Crystal record: Ga2TeS (Fmmm)

This crystal was modelled from In2TeS (Fmmm; itself made from InTe by substitution) by replacing In by Ga.

The geometry is from r2SCAN (VASP, 450 eV cutoff) under symmetry constraints. Values from PBEsol (VASP) and the machine-learned potential PET-MAD-S 1.6 follow a separate relaxation.

Computing times, on virtual CPUs of a shared Intel Xeon server
Method | k-points | One run
r2SCAN (VASP) | 7×7×7 | not given
r2SCAN (GPAW) | 7×7×7 | 17 min on 4 CPUs
PBEsol (VASP) | 7×7×7 | not given
SCAN (VASP) | 7×7×7 | not given
PET-MAD-S 1.6 | n/a | under 1 s on 1 CPU
One run is the wall time to compute the 8-atom cell from scratch, at fixed geometry with those k-points, plus any analysis of its bands, orbitals and charges, which differs between methods.

A machine-learned potential finds that this structure, once disturbed, distorts and gains at least 26 meV per atom. Spin-orbit coupling is left out of the properties listed below, though the crystal holds Te. The formation energy's elemental references include the S8 molecule.

{"space_group": "Fmmm (No. 69)", "abc_angstrom": [6.451, 11.082, 11.428], "angles": [90, 90, 90], "sites": [["S", "8h", 0, 0.1588, 0], ["Ga", "8f", 0.25, 0.25, 0.25], ["Ga", "8g", 0.2292, 0, 0], ["Te", "8i", 0, 0, 0.3266]]}

At 0 K, PET-MAD-S 1.6 finds it unstable, with imaginary vibration at the zone centre (down to 49i cm⁻¹).

Property | Method and value
Band gap (eV) | r2SCAN gives 0.06, PBEsol gives 0.00
Formation energy (eV/atom) | r2SCAN gives −0.355, PBEsol gives −0.303, PET-MAD-S 1.6 gives −0.385
Volume per atom (Å³) | r2SCAN gives 25.53, PBEsol gives 23.73, PET-MAD-S 1.6 gives 25.64

The r2SCAN gap is so narrow that the bands may be crossed or inverted.